Relaxed structures: CaAg2

In CaAg2, one Ca atom in 8 was replaced by Y, Zr or Hf. All runs used one cell of 24 atoms, in which the atoms and the lattice relaxed.

CaAg2 (Imma), relaxed in HSE06:
{"group": "Imma", "cell": {"a": 4.717, "b": 7.401, "c": 8.228}, "sites": [["Ag", "8h", 0, 0.051, 0.6621], ["Ca", "4e", 0, 0.25, 0.0456]]}

Y substituting for Ca in CaAg2 (Imma), 1 in 8, relaxed in r2SCAN:
{"group": "Fmm2", "cell": {"a": 9.271, "b": 14.476, "c": 16.368}, "sites": [["Ag", "8c", 0, 0.0996, 0.7068], ["Ag", "8c", 0, 0.1, 0.2053], ["Ag", "8c", 0, 0.1456, 0.5443], ["Ag", "8c", 0, 0.1535, 0.0439], ["Ag", "16e", 0.2482, 0.1491, 0.4556], ["Ag", "16e", 0.2485, 0.0988, 0.2946], ["Ca", "4a", 0, 0, 0.8993], ["Ca", "8b", 0.25, 0.25, 0.1485], ["Ca", "8c", 0, 0.2497, 0.8513], ["Ca", "8d", 0.2482, 0, 0.1013], ["Y", "4a", 0, 0, 0.3975]]}

Y substituting for Ca in CaAg2 (Imma), 1 in 8, relaxed in PBEsol:
{"group": "Fmm2", "cell": {"a": 9.225, "b": 14.245, "c": 16.18}, "sites": [["Ag", "8c", 0, 0.0994, 0.707], ["Ag", "8c", 0, 0.1001, 0.2054], ["Ag", "8c", 0, 0.145, 0.5442], ["Ag", "8c", 0, 0.1542, 0.0436], ["Ag", "16e", 0.248, 0.1492, 0.4557], ["Ag", "16e", 0.2485, 0.0989, 0.2945], ["Ca", "4a", 0, 0, 0.8992], ["Ca", "8b", 0.25, 0.25, 0.1482], ["Ca", "8c", 0, 0.2496, 0.8516], ["Ca", "8d", 0.2478, 0, 0.1016], ["Y", "4a", 0, 0, 0.3968]]}

Y substituting for Ca in CaAg2 (Imma), 1 in 8, relaxed in HSE06:
{"group": "Fmm2", "cell": {"a": 9.47, "b": 14.66, "c": 16.404}, "sites": [["Ag", "8c", 0, 0.0997, 0.7074], ["Ag", "8c", 0, 0.1, 0.2063], ["Ag", "8c", 0, 0.1449, 0.5434], ["Ag", "8c", 0, 0.1536, 0.0433], ["Ag", "16e", 0.2479, 0.1486, 0.4561], ["Ag", "16e", 0.2485, 0.0987, 0.2941], ["Ca", "4a", 0, 0, 0.8984], ["Ca", "8b", 0.25, 0.25, 0.1476], ["Ca", "8c", 0, 0.25, 0.3526], ["Ca", "8d", 0.2486, 0, 0.102], ["Y", "4a", 0, 0, 0.3957]]}

Zr substituting for Ca in CaAg2 (Imma), 1 in 8, relaxed in r2SCAN:
{"group": "Fmm2", "cell": {"a": 9.263, "b": 14.259, "c": 16.33}, "sites": [["Ag", "8c", 0, 0.1006, 0.2035], ["Ag", "8c", 0, 0.1008, 0.7092], ["Ag", "8c", 0, 0.1355, 0.5438], ["Ag", "8c", 0, 0.1592, 0.0422], ["Ag", "16e", 0.2444, 0.0975, 0.2952], ["Ag", "16e", 0.2459, 0.1467, 0.4554], ["Ca", "4a", 0, 0, 0.8993], ["Ca", "8b", 0.25, 0.25, 0.1482], ["Ca", "8c", 0, 0.2479, 0.3524], ["Ca", "8d", 0.2459, 0, 0.1008], ["Zr", "4a", 0, 0, 0.3979]]}

Zr substituting for Ca in CaAg2 (Imma), 1 in 8, relaxed in PBEsol:
{"group": "Fmm2", "cell": {"a": 9.246, "b": 13.967, "c": 16.133}, "sites": [["Ag", "8c", 0, 0.1007, 0.7094], ["Ag", "8c", 0, 0.1017, 0.2042], ["Ag", "8c", 0, 0.1288, 0.5431], ["Ag", "8c", 0, 0.1636, 0.0418], ["Ag", "16e", 0.2452, 0.0983, 0.2949], ["Ag", "16e", 0.2455, 0.147, 0.456], ["Ca", "4a", 0, 0, 0.9003], ["Ca", "8b", 0.25, 0.25, 0.1478], ["Ca", "8c", 0, 0.2481, 0.353], ["Ca", "8d", 0.2415, 0, 0.1018], ["Zr", "4a", 0, 0, 0.3937]]}

Zr substituting for Ca in CaAg2 (Imma), 1 in 8, relaxed in HSE06:
{"group": "Fmm2", "cell": {"a": 9.378, "b": 14.409, "c": 16.501}, "sites": [["Ag", "8c", 0, 0.1007, 0.2038], ["Ag", "8c", 0, 0.1008, 0.7095], ["Ag", "8c", 0, 0.1327, 0.5433], ["Ag", "8c", 0, 0.1604, 0.042], ["Ag", "16e", 0.2438, 0.0971, 0.2953], ["Ag", "16e", 0.2453, 0.1459, 0.4554], ["Ca", "4a", 0, 0, 0.8993], ["Ca", "8b", 0.25, 0.25, 0.1479], ["Ca", "8c", 0, 0.2475, 0.3532], ["Ca", "8d", 0.2446, 0, 0.101], ["Zr", "4a", 0, 0, 0.3965]]}

Hf substituting for Ca in CaAg2 (Imma), 1 in 8, relaxed in r2SCAN:
{"group": "Fmm2", "cell": {"a": 9.308, "b": 14.188, "c": 16.261}, "sites": [["Ag", "8c", 0, 0.1008, 0.7098], ["Ag", "8c", 0, 0.1013, 0.2039], ["Ag", "8c", 0, 0.1275, 0.5426], ["Ag", "8c", 0, 0.1627, 0.0417], ["Ag", "16e", 0.2439, 0.0975, 0.2954], ["Ag", "16e", 0.2455, 0.1468, 0.4558], ["Ca", "4a", 0, 0, 0.9002], ["Ca", "8b", 0.25, 0.25, 0.1479], ["Ca", "8c", 0, 0.2475, 0.3529], ["Ca", "8d", 0.2421, 0, 0.1012], ["Hf", "4a", 0, 0, 0.3946]]}

Hf substituting for Ca in CaAg2 (Imma), 1 in 8, relaxed in PBEsol:
{"group": "Fmm2", "cell": {"a": 9.271, "b": 13.887, "c": 16.105}, "sites": [["Ag", "8c", 0, 0.1008, 0.7097], ["Ag", "8c", 0, 0.103, 0.2042], ["Ag", "8c", 0, 0.1182, 0.5419], ["Ag", "8c", 0, 0.1692, 0.0413], ["Ag", "16e", 0.2448, 0.0986, 0.2953], ["Ag", "16e", 0.2449, 0.1471, 0.4566], ["Ca", "4a", 0, 0, 0.9015], ["Ca", "8b", 0.25, 0.25, 0.1478], ["Ca", "8c", 0, 0.248, 0.3532], ["Ca", "8d", 0.236, 0, 0.1023], ["Hf", "4a", 0, 0, 0.39]]}

Hf substituting for Ca in CaAg2 (Imma), 1 in 8, relaxed in HSE06:
{"group": "Fmm2", "cell": {"a": 9.423, "b": 14.336, "c": 16.448}, "sites": [["Ag", "8c", 0, 0.1008, 0.7098], ["Ag", "8c", 0, 0.1018, 0.2044], ["Ag", "8c", 0, 0.1227, 0.542], ["Ag", "8c", 0, 0.1646, 0.0415], ["Ag", "16e", 0.2437, 0.0974, 0.2955], ["Ag", "16e", 0.2449, 0.1463, 0.456], ["Ca", "4a", 0, 0, 0.9003], ["Ca", "8b", 0.25, 0.25, 0.1476], ["Ca", "8c", 0, 0.2473, 0.3536], ["Ca", "8d", 0.2394, 0, 0.1017], ["Hf", "4a", 0, 0, 0.3924]]}
